Trigonal CuCo3Au3In3 from first principles

This crystal was built from PdNi3Au3In3 (P3m1; itself made from Ni2In3 by substitution) by replacing Pd by Cu, then replacing Ni by Co.

Method
PBEsol: plane-wave DFT (GPAW), gave the structure
PET-OMat-S: machine-learned potential, relaxed for itself
r2SCAN: meta-GGA DFT (VASP), at the PBEsol geometry
v2-sregTM: meta-GGA DFT (VASP), at the PBEsol geometry

Computing times, on virtual CPUs of a shared Intel Xeon server
Method | k-points | One run
PBEsol (GPAW) | 9×9×3 | 4.7 min on 8 CPUs
r2SCAN (VASP) | 9×9×3 | not given
v2-sregTM (VASP) | 9×9×3 | not given
PET-OMat-S | n/a | under 1 s on 1 CPU
PBEsol+DMFT (w2dynamics) | 10×10×4 | not given
One run is the wall time to compute the 10-atom cell from scratch, at fixed geometry with those k-points, plus any analysis of its bands, orbitals and charges, which differs between methods. DMFT's k-points and times are for primitive cells, which can have fewer atoms, and one run covers its bands and all the iterations of its loop.

v2-sregTM is a simplified and regularised form of Tao and Mo's meta-GGA. The density of states is a broadened average over interpolated bands, and can be 20% or more from the value at the Fermi level itself. Bulk CuCo3Au3In3 was computed with parallel spins. At its relaxed geometry under PBEsol, one antiparallel start ends about 55 meV per magnetic atom higher, and no other order was tried.

Structure
The crystal is trigonal (P3m1). Its primitive cell in extended XYZ format, in Å:
10
Lattice="2.1254 3.6813 0 -4.2508 0 0 0 0 10.5994" pbc="T T T"
Co 0 0 4.645
Co 0 2.454 0.748
Co 0 2.454 5.984
Cu 0 0 9.894
In 0 0 1.99
In -2.125 1.227 10.55
In 0 0 7.218
Au 0 2.454 3.399
Au 0 2.454 8.66
Au -2.125 1.227 5.209

Stability
At 0 K, PET-OMat-S finds no imaginary vibration in a supercell of 40 atoms. In PBEsol it is unstable against its elements.

Properties
Property | Method and value
Formation energy (eV/atom) | PBEsol gives 0.089, PET-OMat-S gives 0.090
Spin moment per atom (μB) | PBEsol gives 0.24, r2SCAN gives 0.43, v2-sregTM gives 0.30
Volume per atom (Å³) | PBEsol gives 16.59, PET-OMat-S gives 17.43
Bulk modulus (GPa) | PET-OMat-S gives 99
Density of states at E_F (states/eV per atom) | PBEsol gives 0.88, r2SCAN gives 0.53, v2-sregTM gives 0.63

It has no band gap in PBEsol, and the states at the Fermi level are mainly Co d. Dynamical mean-field theory (PBEsol+DMFT in w2dynamics; U = 7.3 eV and J = 0.88 eV on Co d) describes the paramagnet at 600 K. Such results depend on U and J. The paramagnet is a Fermi liquid. It has a mass enhancement of 2.1 and unscreened d moments of up to 0.9 μB.